Relaxed structures: K2NiF6

Films of K2NiF6 were cut with (110) or (111) faces. Each has the bulk's composition, and bare surfaces. The in-plane lattice was held at the bulk's, and all atoms relaxed.

K2NiF6 (Fm-3m), relaxed in LDA (SIESTA):
{"group": "Fm-3m", "cell": {"a": 7.739}, "sites": [["F", "24e", 0, 0, 0.2292], ["K", "8c", 0.25, 0.25, 0.25], ["Ni", "4a", 0, 0, 0]]}

The (110) surface of K2NiF6 (Fm-3m), 11.4 Å film, relaxed in HSE06 (our DFT code):
36
Lattice="5.8022 0 0 0 8.2056 0 0 0 24.0992" pbc="T T F"
F 1.621 4.103 6.584
F 4.181 4.103 6.584
K 0 2.224 7.795
F 2.901 2.333 7.819
Ni 2.901 4.103 7.789
F 2.901 5.872 7.819
K 0 5.981 7.795
F 1.647 4.103 9.056
F 4.155 4.103 9.056
F 1.241 0 9.277
F 4.561 0 9.277
Ni 0 0 10.536
F 0 1.767 10.546
F 0 6.439 10.546
K 2.901 2.061 10.62
K 2.901 6.145 10.62
F 1.251 0 11.785
F 4.551 0 11.785
F 1.65 4.103 12.314
F 4.152 4.103 12.314
K 0 2.042 13.479
K 0 6.164 13.479
F 2.901 2.336 13.553
Ni 2.901 4.103 13.564
F 2.901 5.87 13.553
F 1.66 4.103 14.822
F 4.142 4.103 14.822
F 1.254 0 15.043
F 4.548 0 15.043
Ni 0 0 16.31
F 0 1.769 16.28
K 2.901 1.878 16.304
K 2.901 6.327 16.304
F 0 6.436 16.28
F 1.28 0 17.515
F 4.522 0 17.515

The (110) surface of K2NiF6 (Fm-3m), 11.4 Å film, relaxed in PBEsol (Quantum ESPRESSO):
36
Lattice="5.7073 0 0 0 8.0713 0 0 0 24.0992" pbc="T T F"
F 1.559 4.036 6.614
F 4.148 4.036 6.614
K 0 2.177 7.846
Ni 2.854 4.036 7.83
K 0 5.894 7.846
F 2.854 2.247 7.862
F 2.854 5.824 7.862
F 1.587 4.036 9.111
F 4.12 4.036 9.111
F 1.253 0 9.289
F 4.454 0 9.289
Ni 0 0 10.562
F 0 1.785 10.574
K 2.854 2.03 10.634
K 2.854 6.042 10.634
F 0 6.286 10.574
F 1.263 0 11.826
F 4.445 0 11.826
F 1.591 4.036 12.274
F 4.116 4.036 12.274
K 0 2.006 13.465
F 2.854 2.25 13.526
Ni 2.854 4.036 13.537
F 2.854 5.821 13.526
K 0 6.065 13.465
F 1.6 4.036 14.81
F 4.107 4.036 14.81
F 1.266 0 14.989
F 4.441 0 14.989
F 0 1.788 16.237
F 0 6.283 16.237
Ni 0 0 16.269
K 2.854 1.859 16.253
K 2.854 6.213 16.253
F 1.294 0 17.486
F 4.413 0 17.486

The (110) surface of K2NiF6 (Fm-3m), 11.4 Å film, relaxed in r2SCAN (our DFT code):
36
Lattice="5.6912 0 0 0 8.0486 0 0 0 24.0992" pbc="T T F"
F 1.562 4.024 6.638
F 4.13 4.024 6.638
K 0 2.157 7.857
F 2.846 2.245 7.882
Ni 2.846 4.024 7.85
F 2.846 5.804 7.882
K 0 5.891 7.857
F 1.585 4.024 9.124
F 4.106 4.024 9.124
F 1.249 0 9.316
F 4.442 0 9.316
Ni 0 0 10.581
F 0 1.777 10.591
K 2.846 2.021 10.644
K 2.846 6.028 10.644
F 0 6.272 10.591
F 1.257 0 11.837
F 4.435 0 11.837
F 1.589 4.024 12.262
F 4.102 4.024 12.262
K 0 2.003 13.455
F 2.846 2.248 13.509
Ni 2.846 4.024 13.518
F 2.846 5.801 13.509
K 0 6.045 13.455
F 1.597 4.024 14.784
F 4.095 4.024 14.784
F 1.26 0 14.975
F 4.431 0 14.975
Ni 0 0 16.249
F 0 1.779 16.217
K 2.846 1.867 16.242
K 2.846 6.182 16.242
F 0 6.269 16.217
F 1.284 0 17.461
F 4.407 0 17.461

The (110) surface of K2NiF6 (Fm-3m), 11.4 Å film, relaxed in r2SCAN+rVV10 (our DFT code):
36
Lattice="5.6131 0 0 0 7.9381 0 0 0 24.0992" pbc="T T F"
F 1.525 3.969 6.662
F 4.089 3.969 6.662
K 0 2.102 7.882
F 2.807 2.189 7.908
Ni 2.807 3.969 7.876
F 2.807 5.749 7.908
K 0 5.836 7.882
F 1.547 3.969 9.151
F 4.066 3.969 9.151
F 1.25 0 9.337
F 4.364 0 9.337
Ni 0 0 10.603
F 0 1.777 10.612
F 0 6.161 10.612
K 2.807 1.997 10.657
K 2.807 5.941 10.657
F 1.256 0 11.86
F 4.357 0 11.86
F 1.55 3.969 12.239
F 4.063 3.969 12.239
K 0 1.972 13.442
K 0 5.966 13.442
F 2.807 2.192 13.488
Ni 2.807 3.969 13.496
F 2.807 5.746 13.488
F 1.557 3.969 14.762
F 4.056 3.969 14.762
F 1.26 0 14.948
F 4.353 0 14.948
Ni 0 0 16.223
F 0 1.78 16.192
K 2.807 1.867 16.217
K 2.807 6.071 16.217
F 0 6.158 16.192
F 1.282 0 17.437
F 4.331 0 17.437

The (110) surface of K2NiF6 (Fm-3m), 11.4 Å film, relaxed in LDA (SIESTA):
36
Lattice="5.4723 0 0 0 7.739 0 0 0 24.0992" pbc="T T F"
F 1.454 3.869 6.785
F 4.018 3.869 6.785
K 0 2.045 7.99
F 2.736 2.094 8.024
Ni 2.736 3.869 7.993
F 2.736 5.645 8.024
K 0 5.694 7.99
F 1.478 3.869 9.263
F 3.994 3.869 9.263
F 1.246 0 9.374
F 4.226 0 9.374
Ni 0 0 10.639
F 0 1.774 10.65
F 0 5.965 10.65
K 2.736 1.945 10.695
K 2.736 5.794 10.695
F 1.252 0 11.895
F 4.22 0 11.895
F 1.484 3.869 12.204
F 3.989 3.869 12.204
K 0 1.925 13.404
F 2.736 2.095 13.45
F 2.736 5.644 13.45
K 0 5.814 13.404
Ni 2.736 3.869 13.46
F 1.49 3.869 14.725
F 3.982 3.869 14.725
F 1.258 0 14.837
F 4.214 0 14.837
Ni 0 0 16.106
F 0 1.776 16.075
K 2.736 1.825 16.109
K 2.736 5.914 16.109
F 0 5.963 16.075
F 1.282 0 17.314
F 4.19 0 17.314

The (111) surface of K2NiF6 (Fm-3m), 14.0 Å film, relaxed in HSE06 (our DFT code):
27
Lattice="5.8022 0 0 -2.9011 5.0249 0 0 0 24.674" pbc="T T F"
K 0 0 6.571
F -1.261 2.622 6.592
F 1.261 2.622 6.592
F 0 4.806 6.592
Ni 0 3.35 7.588
F 0 1.906 8.617
F -1.251 4.072 8.617
F 1.251 4.072 8.617
K 2.901 1.675 8.794
K 0 3.35 11.146
F 1.651 0.953 11.317
F 4.151 0.953 11.317
F 2.901 3.118 11.317
Ni 2.901 1.675 12.337
F 2.901 0.232 13.357
F 1.651 2.397 13.357
F 4.151 2.397 13.357
K 0 0 13.528
K 2.901 1.675 15.88
F 0 1.444 16.057
F -1.65 4.303 16.057
F 1.65 4.303 16.057
Ni 0 0 17.086
F 1.261 0.728 18.082
F 4.541 0.728 18.082
K 0 3.35 18.103
F 2.901 3.569 18.082

The (111) surface of K2NiF6 (Fm-3m), 14.0 Å film, relaxed in PBEsol (Quantum ESPRESSO):
27
Lattice="5.7073 0 0 -2.8536 4.9426 0 0 0 24.674" pbc="T T F"
K 0 0 6.62
F -1.275 2.559 6.63
F 1.275 2.559 6.63
F 0 4.767 6.63
Ni 0 3.295 7.637
F 0 1.837 8.677
F -1.263 4.024 8.677
F 1.263 4.024 8.677
K 2.854 1.648 8.833
K 0 3.295 11.152
F 1.591 0.919 11.306
F 4.116 0.919 11.306
F 2.854 3.105 11.306
Ni 2.854 1.648 12.337
F 2.854 0.19 13.368
F 1.591 2.376 13.368
F 4.116 2.376 13.368
K 0 0 13.522
K 2.854 1.648 15.841
F 0 1.458 15.997
F -1.591 4.213 15.997
F 1.591 4.213 15.997
Ni 0 0 17.037
F 1.275 0.736 18.044
F 4.432 0.736 18.044
F 2.854 3.47 18.044
K 0 3.295 18.054

The (111) surface of K2NiF6 (Fm-3m), 14.0 Å film, relaxed in r2SCAN (our DFT code):
27
Lattice="5.6912 0 0 -2.8456 4.9287 0 0 0 24.674" pbc="T T F"
K 0 0 6.647
F -1.268 2.554 6.678
F 1.268 2.554 6.678
F 0 4.75 6.678
Ni 0 3.286 7.68
F 0 1.834 8.714
F -1.257 4.012 8.714
F 1.257 4.012 8.714
K 2.846 1.643 8.864
K 0 3.286 11.171
F 1.589 0.917 11.312
F 4.102 0.917 11.312
F 2.846 3.094 11.312
Ni 2.846 1.643 12.337
F 2.846 0.192 13.362
F 1.589 2.369 13.362
F 4.102 2.369 13.362
K 0 0 13.503
K 2.846 1.643 15.81
F 0 1.451 15.96
F -1.589 4.203 15.96
F 1.589 4.203 15.96
Ni 0 0 16.994
F 1.268 0.732 17.996
F 4.423 0.732 17.996
K 0 3.286 18.027
F 2.846 3.464 17.996

The (111) surface of K2NiF6 (Fm-3m), 14.0 Å film, relaxed in r2SCAN+rVV10 (our DFT code):
27
Lattice="5.6131 0 0 -2.8066 4.8611 0 0 0 24.674" pbc="T T F"
K 0 0 6.679
F -1.268 2.509 6.724
F 1.268 2.509 6.724
F 0 4.705 6.724
Ni 0 3.241 7.729
F 0 1.789 8.763
F -1.257 3.966 8.763
F 1.257 3.966 8.763
K 2.807 1.62 8.905
K 0 3.241 11.18
F 1.549 0.894 11.311
F 4.064 0.894 11.311
F 2.807 3.072 11.311
Ni 2.807 1.62 12.337
F 2.807 0.169 13.363
F 1.549 2.346 13.363
F 4.064 2.346 13.363
K 0 0 13.494
K 2.807 1.62 15.769
F 0 1.451 15.911
F -1.55 4.135 15.911
F 1.55 4.135 15.911
Ni 0 0 16.945
F 1.268 0.732 17.95
F 4.345 0.732 17.95
F 2.807 3.397 17.95
K 0 3.241 17.995

The (111) surface of K2NiF6 (Fm-3m), 14.0 Å film, relaxed in LDA (SIESTA):
27
Lattice="5.4723 0 0 -2.7361 4.7391 0 0 0 24.674" pbc="T T F"
K 0 0 6.824
F -1.266 2.428 6.852
F 1.266 2.428 6.852
F 0 4.622 6.852
Ni 0 3.159 7.851
F 0 1.711 8.882
F -1.255 3.884 8.882
F 1.255 3.884 8.882
K 2.736 1.58 8.992
K 0 3.159 11.211
F 1.481 0.855 11.313
F 3.991 0.855 11.313
F 2.736 3.028 11.313
Ni 2.736 1.58 12.337
F 2.736 0.131 13.361
F 1.481 2.304 13.361
F 3.991 2.304 13.361
K 0 0 13.463
K 2.736 1.58 15.682
F 0 1.449 15.792
F -1.482 4.015 15.792
F 1.482 4.015 15.792
Ni 0 0 16.823
F 1.266 0.731 17.822
F 4.206 0.731 17.822
K 0 3.159 17.85
F 2.736 3.277 17.822
